Ti4ZnInP2 (P-6m2)

This crystal was derived from Ti4ZnInN2 (P-6m2) by replacing N by P.

Method
We optimised the atoms and lattice with plane-wave r2SCAN in our DFT code, keeping the symmetry. For comparison we relaxed it with the hybrid HSE06 (our DFT code), PBEsol (our DFT code) and rVV10+U (VASP; U = 3 eV on Ti d, U = 7.5 eV on Zn d).

Computing times, on virtual CPUs of a shared AMD EPYC server
Method | k-points | One run
r2SCAN (our DFT code) | 13×13×3 | 65 s on 1 CPU
PBEsol (our DFT code) | 13×13×3 | 39 s on 1 CPU
rVV10+U (VASP) | 13×13×3 | not given
r2SCAN (our DFT code, second run) | 13×13×3 | 40 s on 1 CPU
HSE06 (our DFT code) | 11×11×3 | 62 s on 6 CPUs
One run is the wall time to compute the 8-atom cell from scratch, at fixed geometry with those k-points, plus any analysis of its bands, orbitals and charges, which differs between methods.

The formation energy's elemental references include orthorhombic P. HSE06 tends to make a metal's bands too wide and its moments too large, so a GGA is often nearer to measurement. The density of states is a broadened average over interpolated bands, and can be 20% or more from the value at the Fermi level itself.

Structure
The crystal is hexagonal (P-6m2). Its primitive cell in POSCAR format:
Ti4ZnInP2
1.0
2.9397 1.6973 0
-2.9397 1.6973 0
0 0 13.8978
P Ti Zn In
2 4 1 1
Direct
0.6667 0.3333 0.2393
0.6667 0.3333 0.7607
0 0 0.3381
0 0 0.6619
0.3333 0.6667 0.1411
0.3333 0.6667 0.8589
0 0 0
0.3333 0.6667 0.5

Properties
Property | Method and value
Formation energy (eV/atom) | r2SCAN gives −0.716, HSE06 gives −0.713, PBEsol gives −0.690
Volume per atom (Å³) | r2SCAN gives 17.34, HSE06 gives 17.14, PBEsol gives 16.89, rVV10+U gives 18.22
Bulk modulus (GPa) | HSE06 gives 110, PBEsol gives 108
Density of states at E_F (states/eV per atom) | r2SCAN gives 0.64, HSE06 gives 0.40, PBEsol gives 0.72, rVV10+U gives 0.70
Shear modulus (GPa) | HSE06 gives 63, PBEsol gives 55
Debye temperature from elasticity (K) | HSE06 gives 446, PBEsol gives 415
Highest phonon at Γ (cm⁻¹) | r2SCAN gives 422, HSE06 gives 434, PBEsol gives 435

It has no band gap in r2SCAN, and the states at the Fermi level are mainly Ti d. It has none in HSE06 either.

Stability
At 0 K, r2SCAN finds no imaginary vibration at the zone centre.